Relaxed structures: Ti3Pd4NiSi8

A uniaxial stress strained Ti3Pd4NiSi8 along [100]. Positive strain is tensile. Indices refer to the conventional cell of the ordered crystal (Pm). The atoms and the rest of the lattice relaxed, so that the only stress is the imposed one.

Ti3Pd4NiSi8 (Pm), -0.5% uniaxial strain along [100], relaxed in PBE (VASP):
{"group": "Pm", "cell": {"a": 4.902, "b": 3.587, "c": 13.448, "beta": 97.76}, "sites": [["Ni", "1b", 0.4312, 0.5, 0.8306], ["Pd", "1a", 0.8, 0, 0.925], ["Pd", "1a", 0.8872, 0, 0.4167], ["Pd", "1b", 0.0822, 0.5, 0.0802], ["Pd", "1b", 0.1675, 0.5, 0.586], ["Si", "1a", 0.0995, 0, 0.2147], ["Si", "1a", 0.2088, 0, 0.7286], ["Si", "1a", 0.283, 0, 0.9394], ["Si", "1a", 0.3818, 0, 0.4825], ["Si", "1b", 0.5709, 0.5, 0.0171], ["Si", "1b", 0.6806, 0.5, 0.5301], ["Si", "1b", 0.8428, 0.5, 0.2779], ["Si", "1b", 0.9338, 0.5, 0.8026], ["Ti", "1a", 0.5717, 0, 0.1519], ["Ti", "1a", 0.6919, 0, 0.6763], ["Ti", "1b", 0.3672, 0.5, 0.3404]]}

Ti3Pd4NiSi8 (Pm), -1% uniaxial strain along [100], relaxed in PBE (VASP):
{"group": "Pm", "cell": {"a": 4.878, "b": 3.591, "c": 13.477, "beta": 97.5}, "sites": [["Ni", "1b", 0.4322, 0.5, 0.8303], ["Pd", "1a", 0.7989, 0, 0.9253], ["Pd", "1a", 0.8861, 0, 0.4165], ["Pd", "1b", 0.0819, 0.5, 0.0803], ["Pd", "1b", 0.1683, 0.5, 0.5865], ["Si", "1a", 0.1006, 0, 0.2149], ["Si", "1a", 0.2095, 0, 0.7289], ["Si", "1a", 0.2827, 0, 0.9393], ["Si", "1a", 0.3813, 0, 0.4825], ["Si", "1b", 0.5699, 0.5, 0.0171], ["Si", "1b", 0.6806, 0.5, 0.53], ["Si", "1b", 0.8425, 0.5, 0.2777], ["Si", "1b", 0.9335, 0.5, 0.8024], ["Ti", "1a", 0.5729, 0, 0.1516], ["Ti", "1a", 0.6924, 0, 0.6759], ["Ti", "1b", 0.3668, 0.5, 0.3409]]}

Ti3Pd4NiSi8 (Pm), -1.5% uniaxial strain along [100], relaxed in PBE (VASP):
{"group": "Pm", "cell": {"a": 4.853, "b": 3.596, "c": 13.506, "beta": 97.25}, "sites": [["Ni", "1b", 0.4333, 0.5, 0.8301], ["Pd", "1a", 0.7976, 0, 0.9255], ["Pd", "1a", 0.8848, 0, 0.4162], ["Pd", "1b", 0.0818, 0.5, 0.0804], ["Pd", "1b", 0.1691, 0.5, 0.5869], ["Si", "1a", 0.1016, 0, 0.2151], ["Si", "1a", 0.2103, 0, 0.7292], ["Si", "1a", 0.2824, 0, 0.9392], ["Si", "1a", 0.3806, 0, 0.4826], ["Si", "1b", 0.5692, 0.5, 0.0171], ["Si", "1b", 0.6806, 0.5, 0.5298], ["Si", "1b", 0.842, 0.5, 0.2774], ["Si", "1b", 0.9333, 0.5, 0.8021], ["Ti", "1a", 0.5741, 0, 0.1514], ["Ti", "1a", 0.693, 0, 0.6755], ["Ti", "1b", 0.3663, 0.5, 0.3414]]}

Ti3Pd4NiSi8 (Pm), -1.5% uniaxial strain along [100], other dimensions held, relaxed in PBE (VASP):
{"group": "Pm", "cell": {"a": 4.853, "b": 3.582, "c": 13.416, "beta": 97.92}, "sites": [["Ni", "1b", 0.4338, 0.5, 0.83], ["Pd", "1a", 0.7997, 0, 0.9254], ["Pd", "1a", 0.8853, 0, 0.4162], ["Pd", "1b", 0.0821, 0.5, 0.0806], ["Pd", "1b", 0.1693, 0.5, 0.587], ["Si", "1a", 0.0996, 0, 0.2151], ["Si", "1a", 0.2095, 0, 0.7289], ["Si", "1a", 0.2837, 0, 0.939], ["Si", "1a", 0.3811, 0, 0.4824], ["Si", "1b", 0.5705, 0.5, 0.0173], ["Si", "1b", 0.6808, 0.5, 0.5301], ["Si", "1b", 0.8411, 0.5, 0.2773], ["Si", "1b", 0.9343, 0.5, 0.8027], ["Ti", "1a", 0.5709, 0, 0.1515], ["Ti", "1a", 0.6918, 0, 0.6759], ["Ti", "1b", 0.3666, 0.5, 0.3407]]}
